Relaxed structures: InGa3P3As

In InGa3P3As, a fraction x of the As atoms was replaced by Sb. Every composition used one cell of 16 atoms with 2 of these sites, and the atoms and the lattice relaxed.

InGa3P3As (P1), relaxed in revTPSS (VASP):
16
Lattice="-6.5974 1.9842 -0.0067 -0.0005 7.9351 -0.0001 1.1924 3.9676 -6.7909" pbc="T T T"
As -3.053 5.952 -6.384
As -3.054 9.92 -6.384
Ga -2.407 3.968 -5.085
Ga -2.407 7.936 -5.085
P -0.07 3.967 -4.78
P -0.07 7.934 -4.78
In -5.968 3.967 -3.395
In -5.968 7.934 -3.395
P -3.453 3.966 -2.948
P -3.454 7.933 -2.948
Ga -2.951 1.982 -1.704
Ga -2.951 5.949 -1.704
P -0.645 1.986 -1.187
P -0.646 5.953 -1.187
Ga -0.072 3.97 -0.007
Ga -0.073 7.938 -0.007

In2Ga6P6SbAs (P1), relaxed in PBEsol (VASP):
16
Lattice="-6.6415 1.9966 -0.0055 -0.0001 7.9863 0.0001 1.2018 3.993 -6.8268" pbc="T T T"
Sb -3.088 5.988 -6.418
As -3.065 9.983 -6.416
Ga -2.385 8.059 -5.056
Ga -2.4 11.904 -5.046
P -0.071 3.977 -4.77
P -0.041 8.001 -4.785
In -5.971 3.988 -3.41
In -6.007 7.99 -3.419
P -3.48 3.992 -2.96
P -3.482 7.991 -2.964
Ga -2.926 9.991 -1.797
Ga -2.968 5.984 -1.724
P -0.645 2.011 -1.227
P -0.667 5.975 -1.215
Ga -0.075 3.993 -0.002
Ga -0.206 7.987 -0.031

In2Ga6P6SbAs (P1), relaxed in revTPSS (VASP):
16
Lattice="-6.6689 2.0039 -0.0067 -0.0003 8.0149 0.0004 1.2054 4.0071 -6.8536" pbc="T T T"
Sb -3.105 6.01 -6.445
As -3.082 10.02 -6.439
Ga -2.402 8.088 -5.079
Ga -2.411 11.95 -5.071
P -0.075 3.99 -4.796
P -0.049 8.029 -4.813
In -5.994 4 -3.425
In -6.031 8.019 -3.436
P -3.487 4.005 -2.972
P -3.49 8.019 -2.972
Ga -2.936 10.027 -1.798
Ga -2.984 6.002 -1.724
P -0.647 2.02 -1.226
P -0.674 5.996 -1.218
Ga -0.073 4.011 -0.002
Ga -0.206 8.013 -0.033

InGa3P3Sb (P1), relaxed in r2SCAN (VASP):
16
Lattice="-6.7339 2.022 -0.0058 0.0001 8.0882 -0.0001 1.2185 4.0441 -6.914" pbc="T T T"
Sb -3.124 6.065 -6.499
Sb -3.124 10.109 -6.499
Ga -2.394 4.043 -5.058
Ga -2.394 8.087 -5.058
P -0.047 4.044 -4.823
P -0.047 8.088 -4.823
In -6.057 4.043 -3.462
In -6.057 8.087 -3.462
P -3.526 4.044 -2.999
P -3.526 8.088 -2.999
Ga -2.97 6.066 -1.824
Ga -2.97 10.11 -1.824
P -0.679 2.024 -1.257
P -0.679 6.068 -1.257
Ga -0.203 4.046 -0.026
Ga -0.203 8.09 -0.026

InGa3P3Sb (P1), relaxed in PBEsol (VASP):
16
Lattice="-6.7097 2.0156 -0.0056 -0.0004 8.061 0.0002 1.2139 4.0302 -6.8899" pbc="T T T"
Sb -3.114 6.046 -6.475
Sb -3.115 10.076 -6.475
Ga -2.386 4.03 -5.036
Ga -2.386 8.061 -5.035
P -0.044 4.03 -4.806
P -0.045 8.061 -4.806
In -6.033 4.03 -3.45
In -6.033 8.061 -3.45
P -3.516 4.031 -2.984
P -3.517 8.062 -2.984
Ga -2.96 6.046 -1.818
Ga -2.96 10.077 -1.817
P -0.674 2.015 -1.257
P -0.674 6.046 -1.256
Ga -0.205 4.03 -0.031
Ga -0.205 8.061 -0.03

InGa3P3Sb (P1), relaxed in revTPSS (VASP):
16
Lattice="-6.7366 2.0227 -0.0064 0.0005 8.0921 0.0002 1.2185 4.046 -6.9175" pbc="T T T"
Sb -3.13 6.067 -6.501
Sb -3.13 10.113 -6.501
Ga -2.402 4.043 -5.061
Ga -2.402 8.089 -5.061
P -0.05 4.047 -4.834
P -0.05 8.093 -4.833
In -6.053 4.047 -3.467
In -6.053 8.093 -3.467
P -3.521 4.049 -2.993
P -3.521 8.095 -2.993
Ga -2.971 6.073 -1.817
Ga -2.97 10.119 -1.817
P -0.677 2.021 -1.258
P -0.676 6.067 -1.258
Ga -0.204 4.043 -0.031
Ga -0.203 8.089 -0.031
